Relaxed structures from a DFT study of SiGe (F-43m) with P on 0.926% of the Ge sites (2.2×10²⁰ cm⁻³); ordered alloy, periodic array of neutral dopants, at the undoped r2SCAN lattice

They can include metastable forms, forms that only their symmetry keeps from distorting, and reference structures, such as a clean host or a free molecule. Many lattices were held, and may come from another functional.

A doped cell (107 Ge, 1 P and 108 Si atoms), relaxed in r2SCAN on the undoped crystal's lattice:
216
Lattice="16.6404 0 0 0 16.6404 0 0 0 16.6404" pbc="T T T"
P 0 0 0
Ge 5.552 0 0
Ge 11.088 0 0
Ge 8.32 2.772 0
Ge 13.88 2.76 0.019
Ge 5.537 5.537 -0.001
Ge 11.104 5.537 0.001
Ge 0 5.552 0
Ge 2.772 8.32 0
Ge 8.32 8.32 0
Ge 13.869 8.32 0
Ge 0 11.088 0
Ge 5.537 11.104 0.001
Ge 11.104 11.104 -0.001
Ge 2.76 13.88 0.019
Ge 8.32 13.869 0
Si 1.359 1.359 1.359
Si 6.935 1.387 1.387
Si 12.47 1.388 1.388
Si 4.146 4.146 1.391
Si 9.706 4.16 1.386
Si 15.253 4.17 1.388
Si 1.387 6.935 1.387
Si 6.929 6.929 1.385
Si 12.481 6.934 1.386
Si 4.16 9.706 1.386
Si 9.712 9.712 1.385
Si 15.253 9.706 1.387
Si 1.388 12.47 1.388
Si 6.934 12.481 1.386
Si 12.494 12.494 1.391
Si 4.17 15.253 1.388
Si 9.706 15.253 1.387
Si 15.281 15.281 1.359
Ge 8.32 0 2.772
Ge 13.88 0.019 2.76
Ge 5.546 2.773 2.773
Ge 11.091 2.777 2.777
Ge 16.621 2.76 2.76
Ge 2.773 5.546 2.773
Ge 8.319 5.547 2.772
Ge 13.863 5.549 2.777
Ge 0 8.32 2.772
Ge 5.547 8.319 2.772
Ge 11.093 8.321 2.772
Ge 2.777 11.091 2.777
Ge 8.321 11.093 2.772
Ge 13.868 11.094 2.773
Ge 0.019 13.88 2.76
Ge 5.549 13.863 2.777
Ge 11.094 13.868 2.773
Ge 2.76 16.621 2.76
Si 4.146 1.391 4.146
Si 1.391 4.146 4.146
Si 15.249 12.494 4.146
Si 12.494 15.249 4.146
Si 9.706 1.386 4.16
Si 15.253 1.388 4.17
Si 6.933 4.16 4.16
Si 12.479 4.161 4.161
Si 4.16 6.933 4.16
Si 9.706 6.934 4.16
Si 15.254 6.934 4.16
Si 1.386 9.706 4.16
Si 6.934 9.706 4.16
Si 12.48 9.707 4.16
Si 4.161 12.479 4.161
Si 9.707 12.48 4.16
Si 1.388 15.253 4.17
Si 6.934 15.254 4.16
Ge 5.537 -0.001 5.537
Ge 11.104 0.001 5.537
Ge 2.773 2.773 5.546
Ge 8.319 2.772 5.547
Ge 13.863 2.777 5.549
Ge -0.001 5.537 5.537
Ge 5.546 5.546 5.546
Ge 11.094 5.547 5.547
Ge 2.772 8.319 5.547
Ge 8.32 8.32 5.548
Ge 13.868 8.321 5.547
Ge 0.001 11.104 5.537
Ge 5.547 11.094 5.547
Ge 11.094 11.094 5.546
Ge 2.777 13.863 5.549
Ge 8.321 13.868 5.547
Ge 13.868 13.868 5.546
Ge 0 0 5.552
Si 1.387 1.387 6.935
Si 6.929 1.385 6.929
Si 12.481 1.386 6.934
Si 4.16 4.16 6.933
Si 9.706 4.16 6.934
Si 15.254 4.16 6.934
Si 1.385 6.929 6.929
Si 6.933 6.933 6.933
Si 12.481 6.934 6.934
Si 4.16 9.706 6.934
Si 9.707 9.707 6.933
Si 15.256 9.712 6.929
Si 1.386 12.481 6.934
Si 6.934 12.481 6.934
Si 12.48 12.48 6.933
Si 4.16 15.254 6.934
Si 9.712 15.256 6.929
Si 15.253 15.253 6.935
Ge 2.772 0 8.32
Ge 8.32 0 8.32
Ge 13.869 0 8.32
Ge 0 2.772 8.32
Ge 5.547 2.772 8.319
Ge 11.093 2.772 8.321
Ge 2.772 5.547 8.319
Ge 8.32 5.548 8.32
Ge 13.868 5.547 8.321
Ge 0 8.32 8.32
Ge 5.548 8.32 8.32
Ge 11.092 8.32 8.32
Ge 2.772 11.093 8.321
Ge 8.32 11.092 8.32
Ge 13.868 11.093 8.319
Ge 0 13.869 8.32
Ge 5.547 13.868 8.321
Ge 11.093 13.868 8.319
Si 4.16 1.386 9.706
Si 9.712 1.385 9.712
Si 15.253 1.387 9.706
Si 1.386 4.16 9.706
Si 6.934 4.16 9.706
Si 12.48 4.16 9.707
Si 4.16 6.934 9.706
Si 9.707 6.933 9.707
Si 15.256 6.929 9.712
Si 1.385 9.712 9.712
Si 6.933 9.707 9.707
Si 12.481 9.706 9.706
Si 4.16 12.48 9.707
Si 9.706 12.481 9.706
Si 15.254 12.481 9.706
Si 1.387 15.253 9.706
Si 6.929 15.256 9.712
Si 12.481 15.254 9.706
Ge 0 0 11.088
Ge 5.537 0.001 11.104
Ge 11.104 -0.001 11.104
Ge 2.777 2.777 11.091
Ge 8.321 2.772 11.093
Ge 13.868 2.773 11.094
Ge 0.001 5.537 11.104
Ge 5.547 5.547 11.094
Ge 11.094 5.546 11.094
Ge 2.772 8.321 11.093
Ge 8.32 8.32 11.092
Ge 13.868 8.319 11.093
Ge -0.001 11.104 11.104
Ge 5.546 11.094 11.094
Ge 11.094 11.094 11.094
Ge 2.773 13.868 11.094
Ge 8.319 13.868 11.093
Ge 13.863 13.863 11.091
Si 1.388 1.388 12.47
Si 6.934 1.386 12.481
Si 12.494 1.391 12.494
Si 15.249 4.146 12.494
Si 4.161 4.161 12.479
Si 9.707 4.16 12.48
Si 1.386 6.934 12.481
Si 6.934 6.934 12.481
Si 12.48 6.933 12.48
Si 4.16 9.707 12.48
Si 9.706 9.706 12.481
Si 15.254 9.706 12.481
Si 1.391 12.494 12.494
Si 6.933 12.48 12.48
Si 12.479 12.479 12.479
Si 4.146 15.249 12.494
Si 9.706 15.254 12.481
Si 15.253 15.253 12.47
Ge 2.76 0.019 13.88
Ge 8.32 0 13.869
Ge 0.019 2.76 13.88
Ge 5.549 2.777 13.863
Ge 11.094 2.773 13.868
Ge 2.777 5.549 13.863
Ge 8.321 5.547 13.868
Ge 13.868 5.546 13.868
Ge 0 8.32 13.869
Ge 5.547 8.321 13.868
Ge 11.093 8.319 13.868
Ge 2.773 11.094 13.868
Ge 8.319 11.093 13.868
Ge 13.863 11.091 13.863
Ge 5.546 13.868 13.868
Ge 11.091 13.863 13.863
Ge 16.621 13.88 13.88
Ge 13.88 16.621 13.88
Si 12.494 4.146 15.249
Si 4.146 12.494 15.249
Si 4.17 1.388 15.253
Si 9.706 1.387 15.253
Si 15.281 1.359 15.281
Si 1.388 4.17 15.253
Si 6.934 4.16 15.254
Si 4.16 6.934 15.254
Si 9.712 6.929 15.256
Si 15.253 6.935 15.253
Si 1.387 9.706 15.253
Si 6.929 9.712 15.256
Si 12.481 9.706 15.254
Si 9.706 12.481 15.254
Si 15.253 12.47 15.253
Si 1.359 15.281 15.281
Si 6.935 15.253 15.253
Si 12.47 15.253 15.253
Ge 2.76 2.76 16.621
Ge 13.88 13.88 16.621
